Monoclinic RbHgF2Br from first principles

The starting structure is a calculated one from the Alexandria database (agm004988424).

How was it computed?
Our DFT code relaxed the cell in r2SCAN, with our DFT code's soft PAW datasets, plane waves to 500 eV, Gaussian smearing of 0.02 eV. That geometry also served for the hybrid HSE06 (Quantum ESPRESSO). A copy was also relaxed with PBEsol (our DFT code).

Computing times, on virtual CPUs of a shared AMD EPYC server
Method | k-points | One run
r2SCAN (our DFT code) | 4×5×3 | 66 s on 1 CPU
r2SCAN (VASP) | 4×5×3 | not given
PBEsol (our DFT code) | 4×5×3 | 36 s on 1 CPU
SCAN+rVV10 (VASP) | 4×5×3 | not given
r2SCAN+D3(BJ)-ATM (our DFT code) | 4×5×3 | 35 s on 1 CPU
HSE12s (VASP) | 2×3×2 | not given
HSE06 (Quantum ESPRESSO) | 2×3×2 | not given
One run is the wall time to compute the 10-atom cell from scratch, at fixed geometry with those k-points, plus any analysis of its bands, orbitals and charges, which differs between methods.

Spin-orbit coupling is left out of the properties listed below, though the crystal holds Hg. The formation energy's elemental references include the Br2 molecule.

Where are the atoms?
The crystal is monoclinic (P21/m). Its primitive cell in extended XYZ format, in Å:
10
Lattice="6.6089 0 -0.2945 0 4.7727 0 -0.5819 0 8.2014" pbc="T T T"
F 6.075 3.58 5.112
F -0.048 1.193 2.795
F 6.359 3.58 0.425
F -0.332 1.193 7.482
Br 2.923 3.58 6.401
Br 3.104 1.193 1.506
Rb 1.093 3.58 3.213
Rb 4.934 1.193 4.694
Hg 0.637 3.58 7.373
Hg 5.39 1.193 0.534

Rb has 4 F at 2.68 to 2.83 Å; Hg has 1 Br at 2.48 and 4 F at 2.13 to 2.58 Å.

What does the calculation predict?
Property | r2SCAN | HSE06 | PBEsol
Band gap (eV) | 2.88 | 3.71 | 2.51
Formation energy (eV/atom) | −1.852 | n/a | −1.683
Volume per atom (Å³) | 25.79 | n/a | 25.76
Bulk modulus (GPa) | n/a | n/a | 10
Harmonic-mean electron mass (m_e) | 0.632 | n/a | 0.625
Shear modulus (GPa) | n/a | n/a | 5

In r2SCAN the gap is nearly direct; the valence edge is mainly Br p and F p.

What is known of its stability?
At 0 K, PBEsol finds no imaginary vibration at the zone centre.